Crystal record: ZrSc7Sn4 (I-42m)

This crystal was modelled from Sc2Sb (P4/nmm) by replacing 12.5% of the Sc by Zr in an ordered pattern, then replacing Sb by Sn.

Method
Structure relaxed by r2SCAN in a DFT program. Relaxed separately: the hybrid HSE06, PBEsol and the machine-learned potential PET-OMat-S.

Computing times, on virtual CPUs of a shared AMD EPYC server
Method | k-points | One run
r2SCAN | 6×6×6 | 94 s on 1 CPU
PBEsol | 6×6×6 | 69 s on 1 CPU
r2SCAN+SOC | 6×6×6 | 2.8 min on 2 CPUs
HSE06 | 6×6×6 | 83 s on 12 CPUs
PET-OMat-S | n/a | under 1 s on 1 CPU
One run is the wall time to compute the 12-atom cell from scratch, at fixed geometry with those k-points, plus any analysis of its bands, orbitals and charges, which differs between methods.

HSE06 tends to make a metal's bands too wide and its moments too large, so a GGA is often nearer to measurement. The density of states is a broadened average over interpolated bands, and can be 20% or more from the value at the Fermi level itself.

Structure
The crystal is tetragonal, I-42m (No. 121), with a = 6.029 Å, c = 15.689 Å. Its sites are Zr 2a (0, 0, 0); Sc 2b (0, 0, 1/2), 4c (0, 1/2, 0), 8i (0.255, 0.255, 0.3311); Sn 8i (0.252, 0.252, 0.1398).

Properties
Formation energy (eV/atom): r2SCAN gives −0.655, HSE06 gives −0.663, PBEsol gives −0.617, PET-OMat-S gives −0.557
Volume per atom (Å³): r2SCAN gives 23.76, HSE06 gives 23.74, PBEsol gives 22.97, PET-OMat-S gives 23.96
Bulk modulus (GPa): PBEsol gives 75, PET-OMat-S gives 67
Density of states within 0.4 eV of E_F (states/eV per atom): r2SCAN gives 0.72, HSE06 gives 0.47, PBEsol gives 0.90
Shear modulus (GPa): PBEsol gives 37, PET-OMat-S gives 35
Debye temperature from elasticity (K): PBEsol gives 308, PET-OMat-S gives 300
Highest phonon at Γ (cm⁻¹): r2SCAN gives 268, PBEsol gives 268, PET-OMat-S gives 256

It has no band gap in r2SCAN, and the states at the Fermi level are mainly Sc d. It has none in HSE06 either.

Stability
At 0 K, r2SCAN finds no imaginary vibration at the zone centre.